Relaxed structures: Y3Ag2Al

In Y3Ag2Al, one Ag atom in 8 was replaced by Zn or Pb. All runs used one cell of 24 atoms, in which the atoms and the lattice relaxed.

Zn substituting for Ag in Y3Ag2Al (P4/mmm), 1 in 8, relaxed in r2SCAN (VASP):
{"group": "I4mm", "cell": {"a": 7.203, "c": 21.879}, "sites": [["Ag", "2a", 0, 0, 0.1674], ["Ag", "2a", 0, 0, 0.6638], ["Ag", "2a", 0, 0, 0.8371], ["Ag", "4b", 0, 0.5, 0.1648], ["Ag", "4b", 0, 0.5, 0.3356], ["Al", "2a", 0, 0, 0.5011], ["Al", "2a", 0, 0, 0.9982], ["Al", "4b", 0, 0.5, 0.4996], ["Y", "8c", 0.2477, 0.2477, 0.4161], ["Y", "8c", 0.2492, 0.2492, 0.0831], ["Y", "8c", 0.2494, 0.2494, 0.2508], ["Zn", "2a", 0, 0, 0.3326]]}

Zn substituting for Ag in Y3Ag2Al (P4/mmm), 1 in 8, relaxed in PBEsol (VASP):
{"group": "I4mm", "cell": {"a": 7.108, "c": 21.692}, "sites": [["Ag", "2a", 0, 0, 0.1678], ["Ag", "2a", 0, 0, 0.664], ["Ag", "2a", 0, 0, 0.8367], ["Ag", "4b", 0, 0.5, 0.165], ["Ag", "4b", 0, 0.5, 0.3354], ["Al", "2a", 0, 0, 0.5009], ["Al", "2a", 0, 0, 0.9982], ["Al", "4b", 0, 0.5, 0.4996], ["Y", "8c", 0.2477, 0.2477, 0.4158], ["Y", "8c", 0.2493, 0.2493, 0.0834], ["Y", "8c", 0.2497, 0.2497, 0.2507], ["Zn", "2a", 0, 0, 0.3326]]}

Pb substituting for Ag in Y3Ag2Al (P4/mmm), 1 in 8, relaxed in r2SCAN (VASP):
{"group": "I4mm", "cell": {"a": 7.252, "c": 22.012}, "sites": [["Ag", "2a", 0, 0, 0.1665], ["Ag", "2a", 0, 0, 0.6601], ["Ag", "2a", 0, 0, 0.8375], ["Ag", "4b", 0, 0.5, 0.1646], ["Ag", "4b", 0, 0.5, 0.3347], ["Al", "2a", 0, 0, 0.0003], ["Al", "2a", 0, 0, 0.504], ["Al", "4b", 0, 0.5, 0.0005], ["Pb", "2a", 0, 0, 0.3311], ["Y", "8c", 0.2426, 0.2426, 0.7479], ["Y", "8c", 0.2476, 0.2476, 0.9186], ["Y", "8c", 0.2481, 0.2481, 0.0837]]}

Pb substituting for Ag in Y3Ag2Al (P4/mmm), 1 in 8, relaxed in PBEsol (VASP):
{"group": "I4mm", "cell": {"a": 7.16, "c": 21.791}, "sites": [["Ag", "2a", 0, 0, 0.1675], ["Ag", "2a", 0, 0, 0.6602], ["Ag", "2a", 0, 0, 0.8373], ["Ag", "4b", 0, 0.5, 0.1645], ["Ag", "4b", 0, 0.5, 0.3348], ["Al", "2a", 0, 0, 0.0004], ["Al", "2a", 0, 0, 0.5035], ["Al", "4b", 0, 0.5, 0.0005], ["Pb", "2a", 0, 0, 0.3309], ["Y", "8c", 0.2425, 0.2425, 0.748], ["Y", "8c", 0.2476, 0.2476, 0.9183], ["Y", "8c", 0.2481, 0.2481, 0.0839]]}
